Computed properties of SrFe2O6 (P63/mcm)

SrFe2O6 was derived from SrRu2O6 (P63/mcm) by replacing Ru by Fe.

Method
The geometry is from r2SCAN (VASP, 520 eV cutoff) under symmetry constraints. Single-point runs followed with the hybrid HSE06 (VASP).

Computing times, on virtual CPUs of a shared AMD EPYC server
Method | k-points | One run
r2SCAN (VASP) | 4×4×2 | not given
r2SCAN+SOC (VASP) | 4×4×2 | not given
r2SCANh (VASP) | 3×3×1 | not given
HSE06 (VASP) | 3×3×1 | not given
PBEsol+DMFT (w2dynamics) | 8×8×4 | 23 min on 8 CPUs
One run is the wall time to compute the 18-atom cell from scratch, at fixed geometry with those k-points, plus any analysis of its bands, orbitals and charges, which differs between methods. DMFT's k-points and times are for primitive cells, which can have fewer atoms, and one run covers its bands and all the iterations of its loop.

Bulk SrFe2O6 was computed with parallel spins. At its relaxed geometry under PBEsol, the lower of two antiparallel starts ends about 160 meV per magnetic atom lower, so the moment, gap and stability given are not the ground state's.

Structure
The crystal is hexagonal (P63/mcm). Its primitive cell in fractional coordinates:
a, b, c = 4.875, 4.875, 10.842 Å; α, β, γ = 90°, 90°, 120°
O 0.3819 0 0.0957
O 0.6181 0 0.9043
O 0.3819 0.3819 0.5957
O 0.6181 0.6181 0.4043
O 0 0.3819 0.0957
O 0 0.6181 0.9043
O 0.6181 0 0.5957
O 0.3819 0 0.4043
O 0.6181 0.6181 0.0957
O 0.3819 0.3819 0.9043
O 0 0.6181 0.5957
O 0 0.3819 0.4043
Sr 0 0 0.25
Sr 0 0 0.75
Fe 0.3333 0.6667 0
Fe 0.6667 0.3333 0
Fe 0.6667 0.3333 0.5
Fe 0.3333 0.6667 0.5

Properties
Band gap (eV): r2SCAN gives 0.89, HSE06 gives 2.29
Formation energy (eV/atom): r2SCAN gives −1.748
Spin moment per atom (μB): r2SCAN gives 0.67, HSE06 gives 0.67
Volume per atom (Å³): r2SCAN gives 12.40

In r2SCAN the valence edge is mainly O p; the conduction edge is mainly Fe d. The machine-learned potential MACE-MPA-0 disagrees on the volume per atom, giving 13.69 Å³. N12 typically makes a semiconductor's gap 0.9 eV too narrow. N12 in the program VASP disagrees on the band gap, giving 0.13 eV. Dynamical mean-field theory (PBEsol+DMFT in w2dynamics; U = 7.2 eV and J = 0.82 eV on Fe d; a static U of 8 eV on O p) describes the paramagnet at 600 K. Such results depend on U and J, and a gap is typically 0.6 eV off. The paramagnet is an insulator, whose states are 36% Fe d just below the gap and 77% just above. It has a gap of about 1.6 eV and unscreened d moments of up to 2.8 μB.

Stability
At 0 K, PBEsol in the program VASP finds no imaginary vibration at the zone centre, though N12 in the program VASP finds it unstable in this magnetic order.